Hg3Mn3Se2Te4 (P3m1)

This crystal was built from Mg3Cd3Se2Te4 (P3m1; itself made from CdTe by substitution) by replacing Cd by Mn, then replacing Mg by Hg.

Method
The geometry is from PBEsol (GPAW, 550 eV cutoff) under symmetry constraints. Single-point runs followed with the hybrid HSE06 (VASP). Values from the machine-learned potential SevenNet-0 follow a separate relaxation.

Computing times, on virtual CPUs of a shared Intel Xeon server
Method | k-points | One run
PBEsol (GPAW) | 8×8×2 | 3.6 min on 8 CPUs
r2SCAN (VASP) | 8×8×2 | not given
TASK (VASP) | 8×8×2 | not given
HSE06 (VASP) | 8×8×2 | not given
SevenNet-0 | n/a | under 1 s on 1 CPU
PBEsol+DMFT (w2dynamics) | 8×8×2 | not given
One run is the wall time to compute the 12-atom cell from scratch, at fixed geometry with those k-points, plus any analysis of its bands, orbitals and charges, which differs between methods. HSE06 (VASP) takes its exact exchange from every second k-point along each axis. DMFT's k-points and times are for primitive cells, which can have fewer atoms, and one run covers its bands and all the iterations of its loop.

The formation energy's elemental references include antiferromagnetic fcc Mn. HSE06 tends to make a metal's bands too wide and its moments too large, so a GGA is often nearer to measurement. The density of states is a broadened average over interpolated bands, and can be 20% or more from the value at the Fermi level itself. The spins were started parallel, and another order may lie lower.

Structure
Trigonal, P3m1 (No. 156), with a = 4.434 Å, c = 21.590 Å
Hg 1c (2/3, 1/3, 0.1574), 1b (1/3, 2/3, 0.3372), 1c (2/3, 1/3, 0.4984)
Se 1b (1/3, 2/3, 0.1169), 1b (1/3, 2/3, 0.4602)
Mn 1b (1/3, 2/3, 0.0024), 1b (1/3, 2/3, 0.6693), 1c (2/3, 1/3, 0.8356)
Te 1c (2/3, 1/3, 0.2874), 1c (2/3, 1/3, 0.6300), 1b (1/3, 2/3, 0.7946), 1c (2/3, 1/3, 0.9606)

Stability
At 0 K, SevenNet-0 finds a vibration that is very soft or unstable.

Properties
Property | Method and value
Formation energy (eV/atom) | PBEsol gives −0.023, SevenNet-0 gives −0.166
Spin moment per atom (μB) | PBEsol gives 1.23, HSE06 gives 1.25
Volume per atom (Å³) | PBEsol gives 30.64, SevenNet-0 gives 32.62
Bulk modulus (GPa) | SevenNet-0 gives 38
Density of states within 0.4 eV of E_F (states/eV per atom) | PBEsol gives 0.38, HSE06 gives 0.03

It has no band gap in PBEsol, and the states at the Fermi level are mainly Mn d. It has none in HSE06 either. Dynamical mean-field theory (PBEsol+DMFT in w2dynamics; U = 6 eV and J = 0.76 eV on Mn d; a static U of 3 eV on Se p and 2 eV on Te p) describes the paramagnet at 600 K. Such results depend on U and J, and some true Mott insulators stay metals. The paramagnet is a semimetal, or has a gap too narrow to survive at this temperature. It has unscreened d moments of up to 4.8 μB.